Relaxed structures: V5Al4

In V5Al4, every Al atom was replaced by Ga or In. Each began in the structure of V5Al4, and the atoms and the lattice relaxed within its symmetry.

V5Ga4 (I4/mmm), relaxed in PBEsol (Quantum ESPRESSO):
{"group": "I4/mmm", "cell": {"a": 8.563, "c": 3.365}, "sites": [["Ga", "8i", 0, 0.3174, 0], ["V", "2a", 0, 0, 0], ["V", "8h", 0.1717, 0.1717, 0.5]]}

V5In4 (I4/mmm), relaxed in PBEsol (Quantum ESPRESSO):
{"group": "I4/mmm", "cell": {"a": 9.071, "c": 3.612}, "sites": [["In", "8i", 0, 0.312, 0], ["V", "2a", 0, 0, 0], ["V", "8h", 0.1704, 0.1704, 0.5]]}

V5Ga4 (I4/mmm), held on the lattice of V5Al4, relaxed in r2SCAN (VASP):
{"group": "I4/mmm", "cell": {"a": 8.672, "c": 3.375}, "sites": [["Ga", "8i", 0, 0.3169, 0], ["V", "2a", 0, 0, 0], ["V", "8h", 0.1719, 0.1719, 0.5]]}

V5Ga4 (I4/mmm), held on the lattice of V5Al4, relaxed in PBEsol (Quantum ESPRESSO):
{"group": "I4/mmm", "cell": {"a": 8.653, "c": 3.341}, "sites": [["Ga", "8i", 0, 0.3163, 0], ["V", "2a", 0, 0, 0], ["V", "8h", 0.1719, 0.1719, 0.5]]}
